Relaxed structures: Ag12Sn3Sb

A uniaxial stress strained Ag12Sn3Sb along [001]. Positive strain is tensile. Indices refer to the conventional cell of the ordered crystal (Pmm2). The atoms and the rest of the lattice relaxed, so that the only stress is the imposed one.

Ag12Sn3Sb (Pmm2), relaxed in r2SCAN (VASP):
{"group": "Pmm2", "cell": {"a": 4.81, "b": 6.056, "c": 10.428}, "sites": [["Ag", "1b", 0, 0.5, 0.165], ["Ag", "1b", 0, 0.5, 0.6596], ["Ag", "1c", 0.5, 0, 0.3356], ["Ag", "1c", 0.5, 0, 0.8359], ["Ag", "2g", 0, 0.2474, 0.9201], ["Ag", "2g", 0, 0.2498, 0.4177], ["Ag", "2h", 0.5, 0.246, 0.5796], ["Ag", "2h", 0.5, 0.2488, 0.0841], ["Sb", "1d", 0.5, 0.5, 0.8358], ["Sn", "1a", 0, 0, 0.1647], ["Sn", "1a", 0, 0, 0.6641], ["Sn", "1d", 0.5, 0.5, 0.3364]]}

Ag12Sn3Sb (Pmm2), -0.8% uniaxial strain along [001], relaxed in r2SCAN (VASP):
{"group": "Pmm2", "cell": {"a": 4.819, "b": 6.081, "c": 10.344}, "sites": [["Ag", "1b", 0, 0.5, 0.1649], ["Ag", "1b", 0, 0.5, 0.6601], ["Ag", "1c", 0.5, 0, 0.3356], ["Ag", "1c", 0.5, 0, 0.8359], ["Ag", "2g", 0, 0.2472, 0.9196], ["Ag", "2g", 0, 0.2497, 0.4174], ["Ag", "2h", 0.5, 0.246, 0.58], ["Ag", "2h", 0.5, 0.2488, 0.0843], ["Sb", "1d", 0.5, 0.5, 0.8361], ["Sn", "1a", 0, 0, 0.1642], ["Sn", "1a", 0, 0, 0.6638], ["Sn", "1d", 0.5, 0.5, 0.3368]]}

Ag12Sn3Sb (Pmm2), -0.8% uniaxial strain along [001], relaxed in PBEsol (VASP):
{"group": "Pmm2", "cell": {"a": 4.776, "b": 5.973, "c": 10.223}, "sites": [["Ag", "1b", 0, 0.5, 0.1637], ["Ag", "1b", 0, 0.5, 0.6606], ["Ag", "1c", 0.5, 0, 0.3365], ["Ag", "1c", 0.5, 0, 0.8369], ["Ag", "2g", 0, 0.2485, 0.9193], ["Ag", "2g", 0, 0.2501, 0.4175], ["Ag", "2h", 0.5, 0.2469, 0.5804], ["Ag", "2h", 0.5, 0.2487, 0.0836], ["Sb", "1d", 0.5, 0.5, 0.8343], ["Sn", "1a", 0, 0, 0.1655], ["Sn", "1a", 0, 0, 0.6655], ["Sn", "1d", 0.5, 0.5, 0.3353]]}

Ag12Sn3Sb (Pmm2), +0.8% uniaxial strain along [001], relaxed in r2SCAN (VASP):
{"group": "Pmm2", "cell": {"a": 4.799, "b": 6.034, "c": 10.511}, "sites": [["Ag", "1b", 0, 0.5, 0.165], ["Ag", "1b", 0, 0.5, 0.6591], ["Ag", "1c", 0.5, 0, 0.3357], ["Ag", "1c", 0.5, 0, 0.836], ["Ag", "2g", 0, 0.2477, 0.9205], ["Ag", "2g", 0, 0.2498, 0.4179], ["Ag", "2h", 0.5, 0.246, 0.5793], ["Ag", "2h", 0.5, 0.2488, 0.0839], ["Sb", "1d", 0.5, 0.5, 0.8355], ["Sn", "1a", 0, 0, 0.1651], ["Sn", "1a", 0, 0, 0.6644], ["Sn", "1d", 0.5, 0.5, 0.3359]]}

Ag12Sn3Sb (Pmm2), +0.8% uniaxial strain along [001], relaxed in PBEsol (VASP):
{"group": "Pmm2", "cell": {"a": 4.752, "b": 5.931, "c": 10.387}, "sites": [["Ag", "1b", 0, 0.5, 0.1637], ["Ag", "1b", 0, 0.5, 0.6596], ["Ag", "1c", 0.5, 0, 0.3367], ["Ag", "1c", 0.5, 0, 0.8372], ["Ag", "2g", 0, 0.2489, 0.9202], ["Ag", "2g", 0, 0.2501, 0.418], ["Ag", "2h", 0.5, 0.2469, 0.5797], ["Ag", "2h", 0.5, 0.2486, 0.0832], ["Sb", "1d", 0.5, 0.5, 0.8333], ["Sn", "1a", 0, 0, 0.1666], ["Sn", "1a", 0, 0, 0.6664], ["Sn", "1d", 0.5, 0.5, 0.3343]]}

Ag12Sn3Sb (Pmm2), +1.6% uniaxial strain along [001], relaxed in r2SCAN (VASP):
{"group": "Pmm2", "cell": {"a": 4.787, "b": 6.013, "c": 10.594}, "sites": [["Ag", "1b", 0, 0.5, 0.1649], ["Ag", "1b", 0, 0.5, 0.6584], ["Ag", "1c", 0.5, 0, 0.3358], ["Ag", "1c", 0.5, 0, 0.8362], ["Ag", "2g", 0, 0.248, 0.9211], ["Ag", "2g", 0, 0.2499, 0.4181], ["Ag", "2h", 0.5, 0.246, 0.5788], ["Ag", "2h", 0.5, 0.2488, 0.0837], ["Sb", "1d", 0.5, 0.5, 0.835], ["Sn", "1a", 0, 0, 0.1659], ["Sn", "1a", 0, 0, 0.6649], ["Sn", "1d", 0.5, 0.5, 0.3353]]}

Ag12Sn3Sb (Pmm2), +1.6% uniaxial strain along [001], relaxed in PBEsol (VASP):
{"group": "Pmm2", "cell": {"a": 4.739, "b": 5.91, "c": 10.47}, "sites": [["Ag", "1b", 0, 0.5, 0.1638], ["Ag", "1b", 0, 0.5, 0.6589], ["Ag", "1c", 0.5, 0, 0.3366], ["Ag", "1c", 0.5, 0, 0.8375], ["Ag", "2g", 0, 0.2494, 0.9209], ["Ag", "2g", 0, 0.2501, 0.4183], ["Ag", "2h", 0.5, 0.2468, 0.5792], ["Ag", "2h", 0.5, 0.2488, 0.0828], ["Sb", "1d", 0.5, 0.5, 0.8324], ["Sn", "1a", 0, 0, 0.1673], ["Sn", "1a", 0, 0, 0.6672], ["Sn", "1d", 0.5, 0.5, 0.3337]]}

Ag12Sn3Sb (Pmm2), +1.6% uniaxial strain along [001], other dimensions held, relaxed in r2SCAN (VASP):
{"group": "Pmm2", "cell": {"a": 4.81, "b": 6.056, "c": 10.594}, "sites": [["Ag", "1b", 0, 0.5, 0.165], ["Ag", "1b", 0, 0.5, 0.6584], ["Ag", "1c", 0.5, 0, 0.3358], ["Ag", "1c", 0.5, 0, 0.8361], ["Ag", "2g", 0, 0.2478, 0.921], ["Ag", "2g", 0, 0.2499, 0.418], ["Ag", "2h", 0.5, 0.2457, 0.5789], ["Ag", "2h", 0.5, 0.2488, 0.0838], ["Sb", "1d", 0.5, 0.5, 0.8355], ["Sn", "1a", 0, 0, 0.1654], ["Sn", "1a", 0, 0, 0.6646], ["Sn", "1d", 0.5, 0.5, 0.3358]]}

Ag12Sn3Sb (Pmm2), +1.6% uniaxial strain along [001], other dimensions held, relaxed in PBEsol (VASP):
{"group": "Pmm2", "cell": {"a": 4.765, "b": 5.951, "c": 10.47}, "sites": [["Ag", "1b", 0, 0.5, 0.1631], ["Ag", "1b", 0, 0.5, 0.6592], ["Ag", "1c", 0.5, 0, 0.3371], ["Ag", "1c", 0.5, 0, 0.8375], ["Ag", "2g", 0, 0.2489, 0.9205], ["Ag", "2g", 0, 0.2505, 0.4183], ["Ag", "2h", 0.5, 0.247, 0.5794], ["Ag", "2h", 0.5, 0.2485, 0.0831], ["Sb", "1d", 0.5, 0.5, 0.8333], ["Sn", "1a", 0, 0, 0.1671], ["Sn", "1a", 0, 0, 0.6666], ["Sn", "1d", 0.5, 0.5, 0.3337]]}
